Relaxed structures: GeSi5N8

In GeSi5N8, one Si atom in 10 (site 1 of 5) was replaced by B or In. All runs used one cell of 28 atoms, in which the atoms and the lattice relaxed.

GeSi5N8 (Pm), relaxed in PBEsol (GPAW):
{"group": "Pm", "cell": {"a": 7.7, "b": 2.948, "c": 7.729, "beta": 119.77}, "sites": [["Ge", "1b", 0.7679, 0.5, 0.1723], ["N", "1a", 0.3276, 0, 0.2984], ["N", "1a", 0.3337, 0, 0.6682], ["N", "1a", 0.6977, 0, 0.0159], ["N", "1a", 0.9708, 0, 0.6726], ["N", "1b", 0.0409, 0.5, 0.3418], ["N", "1b", 0.3014, 0.5, 0.9713], ["N", "1b", 0.6627, 0.5, 0.3397], ["N", "1b", 0.6654, 0.5, 0.6939], ["Si", "1a", 0.1788, 0, 0.411], ["Si", "1a", 0.2329, 0, 0.8271], ["Si", "1a", 0.5901, 0, 0.76], ["Si", "1b", 0.4034, 0.5, 0.2321], ["Si", "1b", 0.8267, 0.5, 0.5957]]}

B substituting for Si (site 1 of 5) in GeSi5N8 (Pm), 1 in 10, spin-polarized, relaxed in PBEsol (GPAW):
28
Lattice="0 -5.843 0 7.6931 0 0.0202 -3.829 2.9215 6.5947" pbc="T T T"
N 5.301 -2.922 0.231
N 5.28 0 0.206
Si 5.241 -4.384 1.157
Si 5.241 -1.459 1.157
Si 2.226 -4.367 1.463
Si 2.226 -1.476 1.463
N 1.362 0 1.938
N 1.372 -2.922 1.952
N -1.053 -4.386 2.192
N 3.831 -4.395 2.161
N -1.053 -1.457 2.192
N 3.831 -1.448 2.161
Si -0.22 -2.922 2.659
Si -0.235 0 2.722
Ge 4.119 -1.426 3.987
Ge 4.119 1.426 3.987
N 0.022 -2.922 4.38
N 4.959 -2.922 4.528
N -0.087 0 4.474
N 2.381 -1.442 4.622
N -2.634 0 4.571
N 2.381 1.442 4.622
Si 1.61 -2.922 5.068
Si 1.537 0 5.095
B -1.346 0 5.446
Si -1.322 -2.922 5.485
N -1.342 -1.372 6.335
N -1.342 1.372 6.335

In substituting for Si (site 1 of 5) in GeSi5N8 (Pm), 1 in 10, spin-polarized, relaxed in PBEsol (GPAW):
28
Lattice="0 -5.992 0 7.7665 0 -0.0327 -3.9116 2.996 6.8733" pbc="T T T"
N 5.343 -2.996 0.173
N 5.342 0 0.225
Si 5.297 -4.485 1.166
Si 5.297 -1.507 1.166
Si 2.199 -4.514 1.58
Si 2.199 -1.478 1.58
N 1.372 -2.996 2.08
N 1.409 0 2.103
N 3.846 -4.426 2.152
N 3.846 -1.566 2.152
N -1.049 -4.489 2.274
N -1.049 -1.503 2.274
Si -0.241 -2.996 2.832
Si -0.207 0 2.761
Ge 4.058 -1.528 3.987
Ge 4.058 1.528 3.987
N 4.901 0 4.33
N 0.191 0 4.427
N 5.013 -2.996 4.518
N -0.044 -2.996 4.623
N 2.43 -1.534 4.88
N 2.43 1.534 4.88
Si 1.577 -2.996 5.335
Si 1.675 0 5.282
Si -1.463 -2.996 5.723
In -1.355 0 5.727
N -1.553 -1.679 6.776
N -1.553 1.679 6.776
